Relaxed structures: GeSiO4

The amount of N in strained GeSiO4 was varied, by putting it in place of one O atom (next to 2 Ge and 1 Si) in cells of 48, 24 and 12 atoms. In each cell the atoms and the lattice normal to the strained plane relaxed.

GeSiO4 (Cmmm), under -1% of biaxial strain in the (001) plane ({001} on the underlying tetragonal axes), relaxed in PBEsol (VASP):
{"group": "Cmmm", "cell": {"a": 6.001, "b": 6.067, "c": 2.802}, "sites": [["Ge", "2a", 0, 0, 0], ["O", "4h", 0.2038, 0, 0.5], ["O", "4i", 0, 0.3132, 0], ["Si", "2c", 0, 0.5, 0.5]]}

GeSiO4 (Cmmm), under -1% of biaxial strain in the (001) plane ({001} on the underlying tetragonal axes), relaxed in r2SCAN (VASP):
{"group": "Cmmm", "cell": {"a": 6.001, "b": 6.067, "c": 2.798}, "sites": [["Ge", "2a", 0, 0, 0], ["O", "4h", 0.2047, 0, 0.5], ["O", "4i", 0, 0.3135, 0], ["Si", "2c", 0, 0.5, 0.5]]}

N substituting for O (next to 2 Ge and 1 Si) in GeSiO4 (Cmmm), under -1% of biaxial strain in the (001) plane ({001} on the underlying tetragonal axes), 3.12% N, spin-polarized, relaxed in PBEsol (VASP):
{"group": "Fmm2", "cell": {"a": 11.23, "b": 12.134, "c": 12.002}, "sites": [["Ge", "8d", 0.1247, 0, 0.8753], ["Ge", "8d", 0.1254, 0, 0.3743], ["Ge", "16e", 0.1251, 0.2496, 0.1251], ["N", "4a", 0, 0, 0.7719], ["O", "4a", 0, 0, 0.273], ["O", "4a", 0, 0, 0.476], ["O", "4a", 0, 0, 0.9795], ["O", "8b", 0.25, 0.25, 0.0231], ["O", "8b", 0.25, 0.25, 0.2271], ["O", "8c", 0, 0.2496, 0.5234], ["O", "8c", 0, 0.2497, 0.7271], ["O", "8d", 0.2491, 0, 0.273], ["O", "8d", 0.2497, 0, 0.9768], ["O", "16e", 0.1248, 0.1574, 0.8756], ["O", "16e", 0.125, 0.1563, 0.3751], ["O", "16e", 0.1251, 0.0936, 0.1255], ["O", "16e", 0.1257, 0.0936, 0.6239], ["Si", "4a", 0, 0, 0.1253], ["Si", "4a", 0, 0, 0.6222], ["Si", "8b", 0.25, 0.25, 0.375], ["Si", "8c", 0, 0.2493, 0.3754], ["Si", "8d", 0.2495, 0, 0.1253]]}

N substituting for O (next to 2 Ge and 1 Si) in GeSiO4 (Cmmm), under -1% of biaxial strain in the (001) plane ({001} on the underlying tetragonal axes), 6.25% N, spin-polarized, relaxed in PBEsol (VASP):
{"group": "Imm2", "cell": {"a": 6.067, "b": 11.253, "c": 6.001}, "sites": [["Ge", "4d", 0, 0.1251, 0.9999], ["Ge", "4d", 0, 0.3748, 0.0006], ["N", "2b", 0, 0.5, 0.2061], ["O", "2a", 0, 0, 0.2029], ["O", "2a", 0, 0, 0.796], ["O", "2b", 0, 0.5, 0.7927], ["O", "4d", 0, 0.2485, 0.204], ["O", "4d", 0, 0.2501, 0.7961], ["O", "8e", 0.1862, 0.1246, 0.4995], ["O", "8e", 0.1873, 0.374, 0.5003], ["Si", "2a", 0, 0, 0.4988], ["Si", "2b", 0, 0.5, 0.5045], ["Si", "4d", 0, 0.2497, 0.4994]]}

N substituting for O (next to 2 Ge and 1 Si) in GeSiO4 (Cmmm), under -1% of biaxial strain in the (001) plane ({001} on the underlying tetragonal axes), 12.5% N, spin-polarized, relaxed in PBEsol (VASP):
12
Lattice="-0.0468 4.2666 2.8261 -4.2669 -0.0001 2.8261 0.0468 -4.2666 2.8261" pbc="T T T"
N -0.87 -0.88 1.413
O -1.304 -2.929 2.837
O -2.915 -1.336 2.837
Ge -0.002 -0.002 2.826
O -1.351 1.337 2.815
Ge -0.049 4.264 2.826
Si -2.098 -2.122 4.239
O -0.856 -0.866 4.239
O -3.392 0.885 4.239
Si -2.178 2.112 4.239
O -2.915 -1.336 5.641
O -3.405 0.871 7.065

N substituting for O (next to 2 Ge and 1 Si) in GeSiO4 (Cmmm), under -1% of biaxial strain in the (001) plane ({001} on the underlying tetragonal axes), 12.5% N, spin-polarized, relaxed in r2SCAN (VASP):
12
Lattice="-0.0468 4.2666 2.8237 -4.2669 -0.0001 2.8237 0.0468 -4.2666 2.8237" pbc="T T T"
N -0.875 -0.885 1.412
O -1.306 -2.931 2.834
O -2.916 -1.338 2.834
O -1.353 1.336 2.813
Si -2.095 -2.118 4.236
O -0.859 -0.868 4.236
O -3.39 0.886 4.236
Si -2.184 2.106 4.236
O -2.916 -1.338 5.637
Ge -4.264 0.003 5.652
O -3.399 0.877 7.059
Ge -4.264 0.003 8.467
